Crystal record: Ti2WSi3Ge3 (C2)

Ti2WSi3Ge3 was derived from Ti2WGe6 (C222; itself made from Ti2WSi6 by substitution) by replacing 50% of the Ge by Si in an ordered pattern.

How was it computed?
We optimised the atoms and lattice with plane-wave r2SCAN in VASP, keeping the symmetry. For comparison we relaxed it with PBEsol (VASP) and the machine-learned potential PET-OMAD-S.

Computing times, on virtual CPUs of a shared Intel Xeon server
Method | k-points | One run
r2SCAN (VASP) | 8×8×5 | not given
r2SCAN (GPAW) | 8×8×5 | 3.5 min on 8 CPUs
PBEsol (VASP) | 8×8×5 | not given
LAK (VASP) | 8×8×5 | not given
PET-OMAD-S | n/a | under 1 s on 1 CPU
One run is the wall time to compute the 9-atom cell from scratch, at fixed geometry with those k-points, plus any analysis of its bands, orbitals and charges, which differs between methods.

The density of states is a broadened average over interpolated bands, and can be 20% or more from the value at the Fermi level itself.

Where are the atoms?
data_Ti2WSi3Ge3
_symmetry_space_group_name_H-M 'C2'
_symmetry_Int_Tables_number 5
_cell_length_a 4.791
_cell_length_b 8.301
_cell_length_c 6.598
_cell_angle_alpha 90
_cell_angle_beta 90.14
_cell_angle_gamma 90
loop_
_atom_site_label
_atom_site_fract_x
_atom_site_fract_y
_atom_site_fract_z
Ti1 0.253 0.2481 0.333
Ge1 0 0.1683 0
Ge2 0.2614 0.4186 0.6658
Si1 0 0.8338 0
Si2 0.2392 0.0808 0.6687
W1 0 0.5027 0

What does the calculation predict?
Property | r2SCAN | PBEsol | PET-OMAD-S
Formation energy (eV/atom) | −0.320 | −0.465 | −0.453
Volume per atom (Å³) | 14.58 | 14.39 | 14.38
Bulk modulus (GPa) | n/a | n/a | 151
Density of states within 0.4 eV of E_F (states/eV per atom) | 0.30 | 0.32 | n/a

It has no band gap in r2SCAN, and the states at the Fermi level are mainly Ti d and W d.

What is known of its stability?
At 0 K, PET-OMAD-S finds no imaginary vibration in a supercell of 72 atoms. Its r2SCAN energy of mixing from Ti2WGe6 and Ti2WSi6 in the C222 structure is +27 meV/atom.